ScBi4Se7 (P-3m1)

ScBi4Se7 was derived from InBi4Se7 (P-3m1) by replacing In by Sc.

Structure relaxed by r2SCAN+rVV10 in our DFT code. Also run on that structure: the hybrid HSE06 (our DFT code) and r2SCAN+SOC (our DFT code). Relaxed separately: rVV10 (our DFT code).

Computing times, on virtual CPUs of a shared AMD EPYC server
Method | k-points | One run
r2SCAN+rVV10 (our DFT code) | 9×9×2 | 54 s on 2 CPUs
r2SCAN+rVV10 (VASP) | 9×9×2 | not given
rVV10 (our DFT code) | 9×9×2 | 69 s on 1 CPU
r2SCAN+SOC (our DFT code) | 9×9×2 | 61 s on 4 CPUs
HSE06 (our DFT code) | 9×9×2 | 58 s on 12 CPUs
One run is the wall time to compute the 12-atom cell from scratch, at fixed geometry with those k-points, plus any analysis of its bands, orbitals and charges, which differs between methods.

HSE06 tends to make a metal's bands too wide and its moments too large, so a GGA is often nearer to measurement. The density of states is a broadened average over interpolated bands, and can be 20% or more from the value at the Fermi level itself.

Property | Method and value
Formation energy (eV/atom) | r2SCAN+rVV10 gives −0.652, rVV10 gives −0.566
Volume per atom (Å³) | r2SCAN+rVV10 gives 27.98, rVV10 gives 28.97
Density of states within 0.4 eV of E_F (states/eV per atom) | r2SCAN+rVV10 gives 0.49, HSE06 gives 0.42, rVV10 gives 0.54, r2SCAN+SOC gives 0.40

It has no band gap in r2SCAN+rVV10, and the states at the Fermi level are mainly Bi p and Sc d. It has none in HSE06 either. The tight-binding model GFN1-xTB disagrees on the volume per atom, giving 23.55 Å³.

The crystal is trigonal, P-3m1 (No. 164), with a = 4.110 Å, c = 22.952 Å. Its sites are Se 1b (0, 0, 1/2), 2c (0, 0, 0.2255), 2d (2/3, 1/3, 0.3471), 2d (2/3, 1/3, 0.0637); Sc 1a (0, 0, 0); Bi 2d (1/3, 2/3, 0.1607), 2d (1/3, 2/3, 0.4156).